Relaxed structures: VAl3

In VAl3, one Al atom in 27 (site 2 of 2) was replaced by Be, Rh or Hf. All runs used one cell of 36 atoms, in which the atoms and the lattice relaxed.

Be substituting for Al (site 2 of 2) in VAl3 (I4/mmm), 1 in 27, relaxed in r2SCAN:
{"group": "I-4m2", "cell": {"a": 11.171, "c": 8.242}, "sites": [["Al", "2b", 0, 0, 0.5], ["Al", "2c", 0, 0.5, 0.25], ["Al", "8g", 0.1611, 0.1611, 0], ["Al", "8g", 0.168, 0.168, 0.5], ["Al", "8h", 0.1669, 0.3331, 0.75], ["Al", "8i", 0, 0.1634, 0.246], ["Al", "8i", 0, 0.3325, 0.4987], ["Al", "8i", 0, 0.3338, 0.9999], ["Be", "2a", 0, 0, 0], ["V", "2d", 0, 0.5, 0.75], ["V", "8h", 0.1667, 0.3333, 0.25], ["V", "8i", 0, 0.1674, 0.7492]]}

Be substituting for Al (site 2 of 2) in VAl3 (I4/mmm), 1 in 27, relaxed in PBEsol:
{"group": "I-4m2", "cell": {"a": 11.152, "c": 8.245}, "sites": [["Al", "2b", 0, 0, 0.5], ["Al", "2c", 0, 0.5, 0.25], ["Al", "8g", 0.1608, 0.1608, 0], ["Al", "8g", 0.1681, 0.1681, 0.5], ["Al", "8h", 0.1669, 0.3331, 0.75], ["Al", "8i", 0, 0.1632, 0.2459], ["Al", "8i", 0, 0.3325, 0.4987], ["Al", "8i", 0, 0.3339, 0.9999], ["Be", "2a", 0, 0, 0], ["V", "2d", 0, 0.5, 0.75], ["V", "8h", 0.1667, 0.3333, 0.25], ["V", "8i", 0, 0.1675, 0.7493]]}

Be substituting for Al (site 2 of 2) in VAl3 (I4/mmm), 1 in 27, relaxed in r2SCAN+SOC:
{"group": "I-4m2", "cell": {"a": 11.169, "c": 8.243}, "sites": [["Al", "2b", 0, 0, 0.5], ["Al", "2c", 0, 0.5, 0.25], ["Al", "8g", 0.1611, 0.1611, 0], ["Al", "8g", 0.168, 0.168, 0.5], ["Al", "8h", 0.1669, 0.3331, 0.75], ["Al", "8i", 0, 0.1634, 0.246], ["Al", "8i", 0, 0.3325, 0.4987], ["Al", "8i", 0, 0.3338, 0.9999], ["Be", "2a", 0, 0, 0], ["V", "2d", 0, 0.5, 0.75], ["V", "8h", 0.1667, 0.3333, 0.25], ["V", "8i", 0, 0.1674, 0.7492]]}

Be substituting for Al (site 2 of 2) in VAl3 (I4/mmm), 1 in 27, relaxed in HSE06:
{"group": "I-4m2", "cell": {"a": 11.136, "c": 8.254}, "sites": [["Al", "2b", 0, 0, 0.5], ["Al", "2c", 0, 0.5, 0.25], ["Al", "8g", 0.1609, 0.1609, 0], ["Al", "8g", 0.1681, 0.1681, 0.5], ["Al", "8h", 0.1669, 0.3331, 0.75], ["Al", "8i", 0, 0.1632, 0.2458], ["Al", "8i", 0, 0.3325, 0.4984], ["Al", "8i", 0, 0.3339, 0], ["Be", "2a", 0, 0, 0], ["V", "2d", 0, 0.5, 0.75], ["V", "8h", 0.1667, 0.3333, 0.25], ["V", "8i", 0, 0.1674, 0.7491]]}

Be substituting for Al (site 2 of 2) in VAl3 (I4/mmm), 1 in 27, relaxed in HSE12s:
{"group": "I-4m2", "cell": {"a": 11.115, "c": 8.239}, "sites": [["Al", "2b", 0, 0, 0.5], ["Al", "2c", 0, 0.5, 0.25], ["Al", "8g", 0.1609, 0.1609, 0], ["Al", "8g", 0.1681, 0.1681, 0.5], ["Al", "8h", 0.1669, 0.3331, 0.75], ["Al", "8i", 0, 0.1631, 0.2457], ["Al", "8i", 0, 0.3325, 0.4983], ["Al", "8i", 0, 0.3339, 0.0001], ["Be", "2a", 0, 0, 0], ["V", "2d", 0, 0.5, 0.75], ["V", "8h", 0.1667, 0.3333, 0.25], ["V", "8i", 0, 0.1674, 0.7491]]}

Rh substituting for Al (site 2 of 2) in VAl3 (I4/mmm), 1 in 27, relaxed in r2SCAN:
{"group": "I-4m2", "cell": {"a": 11.188, "c": 8.305}, "sites": [["Al", "2b", 0, 0, 0.5], ["Al", "2c", 0, 0.5, 0.25], ["Al", "8g", 0.1614, 0.1614, 0], ["Al", "8g", 0.1679, 0.1679, 0.5], ["Al", "8h", 0.1669, 0.3331, 0.75], ["Al", "8i", 0, 0.1589, 0.2394], ["Al", "8i", 0, 0.3321, 0.4955], ["Al", "8i", 0, 0.3344, 0.0012], ["Rh", "2a", 0, 0, 0], ["V", "2d", 0, 0.5, 0.75], ["V", "8h", 0.1666, 0.3334, 0.25], ["V", "8i", 0, 0.1734, 0.7431]]}

Rh substituting for Al (site 2 of 2) in VAl3 (I4/mmm), 1 in 27, relaxed in PBEsol:
{"group": "I-4m2", "cell": {"a": 11.172, "c": 8.303}, "sites": [["Al", "2b", 0, 0, 0.5], ["Al", "2c", 0, 0.5, 0.25], ["Al", "8g", 0.1613, 0.1613, 0], ["Al", "8g", 0.1679, 0.1679, 0.5], ["Al", "8h", 0.1669, 0.3331, 0.75], ["Al", "8i", 0, 0.1584, 0.2389], ["Al", "8i", 0, 0.332, 0.4954], ["Al", "8i", 0, 0.3344, 0.0012], ["Rh", "2a", 0, 0, 0], ["V", "2d", 0, 0.5, 0.75], ["V", "8h", 0.1665, 0.3335, 0.25], ["V", "8i", 0, 0.1739, 0.7432]]}

Rh substituting for Al (site 2 of 2) in VAl3 (I4/mmm), 1 in 27, relaxed in r2SCAN+SOC:
{"group": "I-4m2", "cell": {"a": 11.185, "c": 8.309}, "sites": [["Al", "2b", 0, 0, 0.5], ["Al", "2c", 0, 0.5, 0.25], ["Al", "8g", 0.1614, 0.1614, 0], ["Al", "8g", 0.1679, 0.1679, 0.5], ["Al", "8h", 0.1668, 0.3332, 0.75], ["Al", "8i", 0, 0.1588, 0.2393], ["Al", "8i", 0, 0.332, 0.4956], ["Al", "8i", 0, 0.3344, 0.0012], ["Rh", "2a", 0, 0, 0], ["V", "2d", 0, 0.5, 0.75], ["V", "8h", 0.1666, 0.3334, 0.25], ["V", "8i", 0, 0.1734, 0.743]]}

Rh substituting for Al (site 2 of 2) in VAl3 (I4/mmm), 1 in 27, relaxed in HSE06:
{"group": "I-4m2", "cell": {"a": 11.142, "c": 8.338}, "sites": [["Al", "2b", 0, 0, 0.5], ["Al", "2c", 0, 0.5, 0.25], ["Al", "8g", 0.1609, 0.1609, 0], ["Al", "8g", 0.1683, 0.1683, 0.5], ["Al", "8h", 0.1667, 0.3333, 0.75], ["Al", "8i", 0, 0.1582, 0.2383], ["Al", "8i", 0, 0.3318, 0.4945], ["Al", "8i", 0, 0.3345, 0.0012], ["Rh", "2a", 0, 0, 0], ["V", "2d", 0, 0.5, 0.75], ["V", "8h", 0.1668, 0.3332, 0.25], ["V", "8i", 0, 0.1731, 0.742]]}

Rh substituting for Al (site 2 of 2) in VAl3 (I4/mmm), 1 in 27, relaxed in HSE12s:
{"group": "I-4m2", "cell": {"a": 11.114, "c": 8.335}, "sites": [["Al", "2b", 0, 0, 0.5], ["Al", "2c", 0, 0.5, 0.25], ["Al", "8g", 0.1607, 0.1607, 0], ["Al", "8g", 0.1685, 0.1685, 0.5], ["Al", "8h", 0.1667, 0.3333, 0.75], ["Al", "8i", 0, 0.1581, 0.2384], ["Al", "8i", 0, 0.3318, 0.4946], ["Al", "8i", 0, 0.3345, 0.001], ["Rh", "2a", 0, 0, 0], ["V", "2d", 0, 0.5, 0.75], ["V", "8h", 0.1669, 0.3331, 0.25], ["V", "8i", 0, 0.173, 0.7419]]}

Hf substituting for Al (site 2 of 2) in VAl3 (I4/mmm), 1 in 27, relaxed in r2SCAN:
{"group": "I-4m2", "cell": {"a": 11.326, "c": 8.273}, "sites": [["Al", "2b", 0, 0, 0.5], ["Al", "2c", 0, 0.5, 0.25], ["Al", "8g", 0.166, 0.166, 0.5], ["Al", "8g", 0.1712, 0.1712, 0], ["Al", "8h", 0.1664, 0.3336, 0.75], ["Al", "8i", 0, 0.1685, 0.2526], ["Al", "8i", 0, 0.3316, 0.0017], ["Al", "8i", 0, 0.3347, 0.501], ["Hf", "2a", 0, 0, 0], ["V", "2d", 0, 0.5, 0.75], ["V", "8h", 0.1662, 0.3338, 0.25], ["V", "8i", 0, 0.1673, 0.75]]}

Hf substituting for Al (site 2 of 2) in VAl3 (I4/mmm), 1 in 27, relaxed in PBEsol:
{"group": "I-4m2", "cell": {"a": 11.301, "c": 8.277}, "sites": [["Al", "2b", 0, 0, 0.5], ["Al", "2c", 0, 0.5, 0.25], ["Al", "8g", 0.1658, 0.1658, 0.5], ["Al", "8g", 0.1711, 0.1711, 0], ["Al", "8h", 0.1664, 0.3336, 0.75], ["Al", "8i", 0, 0.1682, 0.2519], ["Al", "8i", 0, 0.3317, 0.0019], ["Al", "8i", 0, 0.3346, 0.5009], ["Hf", "2a", 0, 0, 0], ["V", "2d", 0, 0.5, 0.75], ["V", "8h", 0.1663, 0.3337, 0.25], ["V", "8i", 0, 0.1673, 0.7506]]}

Hf substituting for Al (site 2 of 2) in VAl3 (I4/mmm), 1 in 27, relaxed in r2SCAN+SOC:
{"group": "I-4m2", "cell": {"a": 11.324, "c": 8.272}, "sites": [["Al", "2b", 0, 0, 0.5], ["Al", "2c", 0, 0.5, 0.25], ["Al", "8g", 0.166, 0.166, 0.5], ["Al", "8g", 0.1711, 0.1711, 0], ["Al", "8h", 0.1664, 0.3336, 0.75], ["Al", "8i", 0, 0.1685, 0.2526], ["Al", "8i", 0, 0.3316, 0.0018], ["Al", "8i", 0, 0.3347, 0.5009], ["Hf", "2a", 0, 0, 0], ["V", "2d", 0, 0.5, 0.75], ["V", "8h", 0.1663, 0.3337, 0.25], ["V", "8i", 0, 0.1672, 0.75]]}

Hf substituting for Al (site 2 of 2) in VAl3 (I4/mmm), 1 in 27, relaxed in HSE06:
{"group": "I-4m2", "cell": {"a": 11.307, "c": 8.273}, "sites": [["Al", "2b", 0, 0, 0.5], ["Al", "2c", 0, 0.5, 0.25], ["Al", "8g", 0.1662, 0.1662, 0.5], ["Al", "8g", 0.1711, 0.1711, 0], ["Al", "8h", 0.1664, 0.3336, 0.75], ["Al", "8i", 0, 0.1687, 0.2523], ["Al", "8i", 0, 0.3318, 0.0018], ["Al", "8i", 0, 0.3346, 0.5009], ["Hf", "2a", 0, 0, 0], ["V", "2d", 0, 0.5, 0.75], ["V", "8h", 0.1662, 0.3338, 0.25], ["V", "8i", 0, 0.167, 0.7502]]}

Hf substituting for Al (site 2 of 2) in VAl3 (I4/mmm), 1 in 27, relaxed in HSE12s:
{"group": "I-4m2", "cell": {"a": 11.3, "c": 8.247}, "sites": [["Al", "2b", 0, 0, 0.5], ["Al", "2c", 0, 0.5, 0.25], ["Al", "8g", 0.1665, 0.1665, 0.5], ["Al", "8g", 0.1709, 0.1709, 0], ["Al", "8h", 0.1664, 0.3336, 0.75], ["Al", "8i", 0, 0.169, 0.2524], ["Al", "8i", 0, 0.3319, 0.0017], ["Al", "8i", 0, 0.3344, 0.5009], ["Hf", "2a", 0, 0, 0], ["V", "2d", 0, 0.5, 0.75], ["V", "8h", 0.1661, 0.3339, 0.25], ["V", "8i", 0, 0.1672, 0.7499]]}
